Computed properties of Rb2NaLiS2 (P-4m2)

The starting structure is a calculated one from the Open Quantum Materials Database.

The geometry is from PBEsol (Quantum ESPRESSO, 80 Ry cutoff) under symmetry constraints. Single-point runs followed with G0W0@HSE06 (VASP). Values from the machine-learned potential SevenNet-l3i5 and r2SCAN (VASP) follow a separate relaxation.

Computing times, on virtual CPUs of a shared Intel Xeon server
Method | k-points | One run
PBEsol (Quantum ESPRESSO) | 5×5×3 | 1.7 min on 1 CPU
r2SCAN (VASP) | 5×5×3 | not given
r2SCAN-L (VASP) | 5×5×3 | not given
HSE06 (VASP) | 3×3×2 | not given
DD-r2SCANH (VASP) | 3×3×2 | not given
G0W0@HSE06 (VASP) | 3×3×2 | not given
evGW@r2SCAN (VASP) | 3×3×2 | not given
G0W0+BSE (VASP) | 5×5×3 | not given
SevenNet-l3i5 | n/a | under 1 s on 1 CPU
One run is the wall time to compute the 6-atom cell from scratch, at fixed geometry with those k-points, plus any analysis of its bands, orbitals and charges, which differs between methods. One run of DD-r2SCANH (VASP) leaves out the run for its permittivity. The time of a method with +BSE in its name includes its semilocal bands and screening, but not the run whose gap it borrows.

The G0W0@HSE06 gap is rough, as its basis and k-mesh aren't fully converged. The formation energy's elemental references include the S8 molecule.

Tetragonal, P-4m2 (No. 115), with a = 4.536 Å, c = 7.349 Å
Li 1b (1/2, 1/2, 0)
Na 1a (0, 0, 0)
S 2g (1/2, 0, 0.196)
Rb 2g (0, 1/2, 0.345)

Property | Method and value
Band gap (eV) | PBEsol gives 2.61, G0W0@HSE06 gives 4.78, r2SCAN gives 3.23
Formation energy (eV/atom) | PBEsol gives −1.138, SevenNet-l3i5 gives −1.114, r2SCAN gives −1.324
Volume per atom (Å³) | PBEsol gives 25.20, SevenNet-l3i5 gives 26.52, r2SCAN gives 25.86
Mean static permittivity | PBEsol gives 10.3
Bulk modulus (GPa) | PBEsol gives 26, SevenNet-l3i5 gives 23
Harmonic-mean electron mass (m_e) | PBEsol gives 0.289, r2SCAN gives 0.322
Harmonic-mean hole mass (m_e) | PBEsol gives 1.18, r2SCAN gives 1.30
Mean electronic permittivity | PBEsol gives 3.76

In PBEsol the gap is indirect; the valence edge is mainly S p; the conduction edge is mainly Rb s and S s. evGW@r2SCAN tends to overestimate gaps. The self-consistent evGW@r2SCAN in the program VASP gives a band gap of 5.23 eV. Excitons were added by the Bethe-Salpeter equation (G0W0+BSE, in VASP), on r2SCAN bands moved rigidly to the gap of G0W0@HSE06. The equation's k-mesh and limited bands can put its refractive index 5% off, or 10% near the absorption edge. Too narrow a borrowed gap puts the excitons too low by as much, and an index too high. In G0W0+BSE, the mean refractive index at 589 nm is 1.98.

At 0 K, PBEsol finds no imaginary vibration at the zone centre.